Relaxed structures: Cu3AgO4

The Cu and Ag atoms of Cu3AgO4 were arranged in different patterns on the sites that they share. All patterns used one cell of 16 atoms with 8 of these sites, and the atoms and the lattice relaxed.

Cu3AgO4 (Pmmm), relaxed in PBEsol:
{"group": "Pmmm", "cell": {"a": 3.065, "b": 5.256, "c": 5.708}, "sites": [["Ag", "1f", 0.5, 0.5, 0], ["Cu", "1h", 0.5, 0.5, 0.5], ["Cu", "2q", 0, 0, 0.2592], ["O", "2m", 0, 0.2251, 0], ["O", "2n", 0, 0.2557, 0.5]]}

Cu3AgO4 (P2), relaxed in PBEsol:
{"group": "P2", "cell": {"a": 5.924, "b": 5.977, "c": 5.991, "beta": 119.5}, "sites": [["Ag", "1a", 0, 0.7536, 0], ["Ag", "1c", 0.5, 0.493, 0], ["Cu", "1a", 0, 0.2433, 0], ["Cu", "1b", 0, 0.2477, 0.5], ["Cu", "1b", 0, 0.7539, 0.5], ["Cu", "1c", 0.5, 0.012, 0], ["Cu", "1d", 0.5, 0.0139, 0.5], ["Cu", "1d", 0.5, 0.4838, 0.5], ["O", "2e", 0.2357, 0.5001, 0.5947], ["O", "2e", 0.2477, 0.0019, 0.6233], ["O", "2e", 0.2481, 0.4748, 0.1524], ["O", "2e", 0.2674, 0.0226, 0.1375]]}

Cu3AgO4 (Cmmm), relaxed in PBEsol:
{"group": "Cmmm", "cell": {"a": 5.75, "b": 10.533, "c": 3.048}, "sites": [["Ag", "2d", 0, 0, 0.5], ["Cu", "2c", 0, 0.5, 0.5], ["Cu", "4e", 0.25, 0.25, 0], ["O", "4i", 0, 0.1394, 0], ["O", "4i", 0, 0.3788, 0]]}
